Relaxed structures: TiTa4NbC6

One point defect at a time was put into TiTa4NbC6: C vacancy (site 1 of 6); Ta-on-Nb antisite; Ta vacancy (site 3 of 4). The perfect cell has 48 atoms. Its lattice was held, and the atoms relaxed.

TiTa4NbC6 (P3m1), relaxed in r2SCAN:
{"group": "P3m1", "cell": {"a": 3.145, "c": 15.385}, "sites": [["C", "1a", 0, 0, 0.0849], ["C", "1a", 0, 0, 0.5829], ["C", "1b", "1/3", "2/3", 0.2466], ["C", "1b", "1/3", "2/3", 0.7508], ["C", "1c", "2/3", "1/3", 0.4162], ["C", "1c", "2/3", "1/3", 0.9185], ["Nb", "1a", 0, 0, 0.3302], ["Ta", "1a", 0, 0, 0.8345], ["Ta", "1b", "1/3", "2/3", 0.0028], ["Ta", "1b", "1/3", "2/3", 0.4988], ["Ta", "1c", "2/3", "1/3", 0.667], ["Ti", "1c", "2/3", "1/3", 0.1669]]}

TiTa4NbC6 (P3m1), relaxed in r2SCAN+rVV10:
{"group": "P3m1", "cell": {"a": 3.14, "c": 15.359}, "sites": [["C", "1a", 0, 0, 0.4171], ["C", "1a", 0, 0, 0.9149], ["C", "1b", "1/3", "2/3", 0.2492], ["C", "1b", "1/3", "2/3", 0.7535], ["C", "1c", "2/3", "1/3", 0.0815], ["C", "1c", "2/3", "1/3", 0.5838], ["Nb", "1a", 0, 0, 0.6698], ["Ta", "1a", 0, 0, 0.1655], ["Ta", "1b", "1/3", "2/3", 0.5012], ["Ta", "1b", "1/3", "2/3", 0.9972], ["Ta", "1c", "2/3", "1/3", 0.333], ["Ti", "1c", "2/3", "1/3", 0.8331]]}

A neutral C vacancy (site 1 of 6) in TiTa4NbC6 (P3m1), 48-atom cell, relaxed in r2SCAN:
{"group": "P3m1", "cell": {"a": 6.29, "c": 15.385}, "sites": [["C", "1a", 0, 0, 0.4172], ["C", "1b", "1/3", "2/3", 0.0799], ["C", "1b", "1/3", "2/3", 0.5842], ["C", "1c", "2/3", "1/3", 0.2483], ["C", "1c", "2/3", "1/3", 0.7552], ["C", "3d", 0.0002, 0.5001, 0.4173], ["C", "3d", 0.1655, 0.3309, 0.7547], ["C", "3d", 0.1665, 0.333, 0.249], ["C", "3d", 0.3323, 0.1662, 0.5839], ["C", "3d", 0.3325, 0.1663, 0.081], ["C", "3d", 0.5003, 0.0005, 0.9148], ["Nb", "1a", 0, 0, 0.673], ["Nb", "3d", 0.0027, 0.5014, 0.6699], ["Ta", "1a", 0, 0, 0.1658], ["Ta", "1b", "1/3", "2/3", 0.3326], ["Ta", "1c", "2/3", "1/3", 0.5008], ["Ta", "1c", "2/3", "1/3", 0.9946], ["Ta", "3d", 0.1674, 0.3347, 0.501], ["Ta", "3d", 0.171, 0.342, 0], ["Ta", "3d", 0.3352, 0.1676, 0.334], ["Ta", "3d", 0.5013, 0.0026, 0.1639], ["Ti", "1b", "1/3", "2/3", 0.8344], ["Ti", "3d", 0.3476, 0.1738, 0.8305]]}

A neutral C vacancy (site 1 of 6) in TiTa4NbC6 (P3m1), 48-atom cell, relaxed in PBEsol:
{"group": "P3m1", "cell": {"a": 6.255, "c": 15.288}, "sites": [["C", "1a", 0, 0, 0.4175], ["C", "1b", "1/3", "2/3", 0.0796], ["C", "1b", "1/3", "2/3", 0.5849], ["C", "1c", "2/3", "1/3", 0.2482], ["C", "1c", "2/3", "1/3", 0.7552], ["C", "3d", 0.0001, 0.5001, 0.4175], ["C", "3d", 0.1656, 0.3312, 0.755], ["C", "3d", 0.1665, 0.333, 0.2489], ["C", "3d", 0.3323, 0.1662, 0.5846], ["C", "3d", 0.3326, 0.1663, 0.0805], ["C", "3d", 0.5002, 0.0004, 0.914], ["Nb", "1a", 0, 0, 0.6731], ["Nb", "3d", 0.0022, 0.5011, 0.6703], ["Ta", "1a", 0, 0, 0.1651], ["Ta", "1b", "1/3", "2/3", 0.3329], ["Ta", "1c", "2/3", "1/3", 0.5011], ["Ta", "1c", "2/3", "1/3", 0.9945], ["Ta", "3d", 0.1672, 0.3344, 0.5013], ["Ta", "3d", 0.171, 0.3419, 0.9995], ["Ta", "3d", 0.3347, 0.1673, 0.334], ["Ta", "3d", 0.501, 0.0019, 0.1639], ["Ti", "1b", "1/3", "2/3", 0.8342], ["Ti", "3d", 0.3473, 0.1737, 0.8305]]}

A neutral C vacancy (site 1 of 6) in TiTa4NbC6 (P3m1), 48-atom cell, relaxed in r2SCAN+rVV10:
{"group": "P3m1", "cell": {"a": 6.279, "c": 15.359}, "sites": [["C", "1a", 0, 0, 0.4172], ["C", "1b", "1/3", "2/3", 0.0798], ["C", "1b", "1/3", "2/3", 0.5843], ["C", "1c", "2/3", "1/3", 0.2483], ["C", "1c", "2/3", "1/3", 0.7553], ["C", "3d", 0.0002, 0.5001, 0.4173], ["C", "3d", 0.1655, 0.331, 0.7548], ["C", "3d", 0.1665, 0.3331, 0.2489], ["C", "3d", 0.3323, 0.1662, 0.5839], ["C", "3d", 0.3326, 0.1663, 0.081], ["C", "3d", 0.5002, 0.0005, 0.9147], ["Nb", "1a", 0, 0, 0.673], ["Nb", "3d", 0.0026, 0.5013, 0.6699], ["Ta", "1a", 0, 0, 0.1657], ["Ta", "1b", "1/3", "2/3", 0.3326], ["Ta", "1c", "2/3", "1/3", 0.5008], ["Ta", "1c", "2/3", "1/3", 0.9947], ["Ta", "3d", 0.1674, 0.3347, 0.501], ["Ta", "3d", 0.1708, 0.3415, 0.9998], ["Ta", "3d", 0.3352, 0.1676, 0.334], ["Ta", "3d", 0.5013, 0.0026, 0.1639], ["Ti", "1b", "1/3", "2/3", 0.8344], ["Ti", "3d", 0.3472, 0.1736, 0.8306]]}

A neutral Ta-on-Nb antisite in TiTa4NbC6 (P3m1), 48-atom cell, relaxed in r2SCAN:
{"group": "P3m1", "cell": {"a": 6.29, "c": 15.385}, "sites": [["C", "1a", 0, 0, 0.4171], ["C", "1a", 0, 0, 0.9151], ["C", "1b", "1/3", "2/3", 0.0815], ["C", "1b", "1/3", "2/3", 0.5838], ["C", "1c", "2/3", "1/3", 0.2492], ["C", "1c", "2/3", "1/3", 0.7535], ["C", "3d", 0.0002, 0.5001, 0.9149], ["C", "3d", 0.1657, 0.3315, 0.753], ["C", "3d", 0.1666, 0.3333, 0.2493], ["C", "3d", 0.3313, 0.1656, 0.5843], ["C", "3d", 0.3333, 0.1666, 0.0815], ["C", "3d", 0.5001, 0.0001, 0.4172], ["Nb", "3d", 0.5, 0, 0.6697], ["Ta", "1a", 0, 0, 0.1656], ["Ta", "1a", 0, 0, 0.67], ["Ta", "1b", "1/3", "2/3", 0.333], ["Ta", "1c", "2/3", "1/3", 0.5016], ["Ta", "1c", "2/3", "1/3", 0.9971], ["Ta", "3d", 0.1667, 0.3333, 0.9971], ["Ta", "3d", 0.167, 0.334, 0.5011], ["Ta", "3d", 0.334, 0.167, 0.3332], ["Ta", "3d", 0.5002, 0.0004, 0.1655], ["Ti", "1b", "1/3", "2/3", 0.833], ["Ti", "3d", 0.3336, 0.1668, 0.8332]]}

A neutral Ta-on-Nb antisite in TiTa4NbC6 (P3m1), 48-atom cell, relaxed in PBEsol:
{"group": "P3m1", "cell": {"a": 6.255, "c": 15.288}, "sites": [["C", "1a", 0, 0, 0.2492], ["C", "1a", 0, 0, 0.7537], ["C", "1b", "1/3", "2/3", 0.4173], ["C", "1b", "1/3", "2/3", 0.9142], ["C", "1c", "2/3", "1/3", 0.0812], ["C", "1c", "2/3", "1/3", 0.5845], ["C", "3d", 0, 0.5, 0.2492], ["C", "3d", 0.0013, 0.5007, 0.7533], ["C", "3d", 0.1667, 0.3334, 0.0811], ["C", "3d", 0.1675, 0.3349, 0.5849], ["C", "3d", 0.3332, 0.1666, 0.4174], ["C", "3d", 0.3334, 0.1667, 0.9141], ["Nb", "3d", 0.3333, 0.1666, 0.6701], ["Ta", "1a", 0, 0, 0.5019], ["Ta", "1a", 0, 0, 0.9966], ["Ta", "1b", "1/3", "2/3", 0.1654], ["Ta", "1b", "1/3", "2/3", 0.6703], ["Ta", "1c", "2/3", "1/3", 0.3331], ["Ta", "3d", 0.1665, 0.3329, 0.3332], ["Ta", "3d", 0.3331, 0.1666, 0.1653], ["Ta", "3d", 0.5, 0, 0.9967], ["Ta", "3d", 0.5002, 0.0004, 0.5013], ["Ti", "1c", "2/3", "1/3", 0.8329], ["Ti", "3d", 0.1665, 0.3331, 0.8332]]}

A neutral Ta-on-Nb antisite in TiTa4NbC6 (P3m1), 48-atom cell, relaxed in r2SCAN+rVV10:
{"group": "P3m1", "cell": {"a": 6.279, "c": 15.359}, "sites": [["C", "1a", 0, 0, 0.4171], ["C", "1a", 0, 0, 0.915], ["C", "1b", "1/3", "2/3", 0.0815], ["C", "1b", "1/3", "2/3", 0.5839], ["C", "1c", "2/3", "1/3", 0.2492], ["C", "1c", "2/3", "1/3", 0.7535], ["C", "3d", 0.0002, 0.5001, 0.9148], ["C", "3d", 0.1658, 0.3315, 0.7531], ["C", "3d", 0.1666, 0.3333, 0.2493], ["C", "3d", 0.3313, 0.1657, 0.5843], ["C", "3d", 0.3333, 0.1666, 0.0815], ["C", "3d", 0.5001, 0.0001, 0.4172], ["Nb", "3d", 0, 0.5, 0.6697], ["Ta", "1a", 0, 0, 0.1656], ["Ta", "1a", 0, 0, 0.6699], ["Ta", "1b", "1/3", "2/3", 0.333], ["Ta", "1c", "2/3", "1/3", 0.5016], ["Ta", "1c", "2/3", "1/3", 0.9971], ["Ta", "3d", 0.1667, 0.3333, 0.9971], ["Ta", "3d", 0.167, 0.334, 0.501], ["Ta", "3d", 0.3341, 0.1671, 0.3332], ["Ta", "3d", 0.5002, 0.0004, 0.1655], ["Ti", "1b", "1/3", "2/3", 0.833], ["Ti", "3d", 0.3336, 0.1668, 0.8332]]}

A neutral Ta vacancy (site 3 of 4) in TiTa4NbC6 (P3m1), 48-atom cell, relaxed in r2SCAN:
{"group": "P3m1", "cell": {"a": 6.29, "c": 15.385}, "sites": [["C", "1a", 0, 0, 0.0825], ["C", "1a", 0, 0, 0.5828], ["C", "1b", "1/3", "2/3", 0.2501], ["C", "1b", "1/3", "2/3", 0.7534], ["C", "1c", "2/3", "1/3", 0.4162], ["C", "1c", "2/3", "1/3", 0.9153], ["C", "3d", 0.0016, 0.5008, 0.0821], ["C", "3d", 0.1666, 0.3331, 0.9153], ["C", "3d", 0.1706, 0.3412, 0.4186], ["C", "3d", 0.333, 0.1665, 0.7532], ["C", "3d", 0.3406, 0.1703, 0.2479], ["C", "3d", 0.5009, 0.0019, 0.5832], ["Nb", "1c", "2/3", "1/3", 0.6663], ["Nb", "3d", 0.1662, 0.3325, 0.6703], ["Ta", "1b", "1/3", "2/3", 0.0006], ["Ta", "1b", "1/3", "2/3", 0.5068], ["Ta", "1c", "2/3", "1/3", 0.1598], ["Ta", "3d", 0, 0.5, 0.333], ["Ta", "3d", 0.1633, 0.3266, 0.1702], ["Ta", "3d", 0.3268, 0.1634, 0.4965], ["Ta", "3d", 0.3326, 0.1663, 0.9966], ["Ti", "1a", 0, 0, 0.833], ["Ti", "3d", 0.0001, 0.5, 0.833]]}

A neutral Ta vacancy (site 3 of 4) in TiTa4NbC6 (P3m1), 48-atom cell, relaxed in PBEsol:
{"group": "P3m1", "cell": {"a": 6.255, "c": 15.288}, "sites": [["C", "1a", 0, 0, 0.0821], ["C", "1a", 0, 0, 0.5836], ["C", "1b", "1/3", "2/3", 0.25], ["C", "1b", "1/3", "2/3", 0.7535], ["C", "1c", "2/3", "1/3", 0.4165], ["C", "1c", "2/3", "1/3", 0.9145], ["C", "3d", 0.0013, 0.5007, 0.0819], ["C", "3d", 0.1667, 0.3333, 0.9145], ["C", "3d", 0.1697, 0.3395, 0.4183], ["C", "3d", 0.3332, 0.1666, 0.7535], ["C", "3d", 0.3389, 0.1695, 0.2484], ["C", "3d", 0.5008, 0.0015, 0.5838], ["Nb", "1c", "2/3", "1/3", 0.6671], ["Nb", "3d", 0.1663, 0.3326, 0.6703], ["Ta", "1b", "1/3", "2/3", 0.5063], ["Ta", "1b", "1/3", "2/3", 0.9997], ["Ta", "1c", "2/3", "1/3", 0.1605], ["Ta", "3d", 0, 0.5, 0.3331], ["Ta", "3d", 0.1638, 0.3276, 0.1695], ["Ta", "3d", 0.3277, 0.1639, 0.4973], ["Ta", "3d", 0.3328, 0.1664, 0.9964], ["Ti", "1a", 0, 0, 0.833], ["Ti", "3d", 0, 0.5, 0.833]]}

A neutral Ta vacancy (site 3 of 4) in TiTa4NbC6 (P3m1), 48-atom cell, relaxed in r2SCAN+rVV10:
{"group": "P3m1", "cell": {"a": 6.279, "c": 15.359}, "sites": [["C", "1a", 0, 0, 0.0824], ["C", "1a", 0, 0, 0.5829], ["C", "1b", "1/3", "2/3", 0.2501], ["C", "1b", "1/3", "2/3", 0.7534], ["C", "1c", "2/3", "1/3", 0.4162], ["C", "1c", "2/3", "1/3", 0.9152], ["C", "3d", 0.0016, 0.5008, 0.0822], ["C", "3d", 0.1666, 0.3332, 0.9152], ["C", "3d", 0.1703, 0.3407, 0.4184], ["C", "3d", 0.3331, 0.1665, 0.7533], ["C", "3d", 0.3401, 0.1701, 0.248], ["C", "3d", 0.5009, 0.0018, 0.5832], ["Nb", "1c", "2/3", "1/3", 0.6664], ["Nb", "3d", 0.1663, 0.3325, 0.6702], ["Ta", "1b", "1/3", "2/3", 0.0005], ["Ta", "1b", "1/3", "2/3", 0.5066], ["Ta", "1c", "2/3", "1/3", 0.1599], ["Ta", "3d", 0, 0.5, 0.333], ["Ta", "3d", 0.1634, 0.3267, 0.1701], ["Ta", "3d", 0.3269, 0.1635, 0.4966], ["Ta", "3d", 0.3326, 0.1663, 0.9967], ["Ti", "1a", 0, 0, 0.833], ["Ti", "3d", 0.0001, 0.5, 0.8331]]}
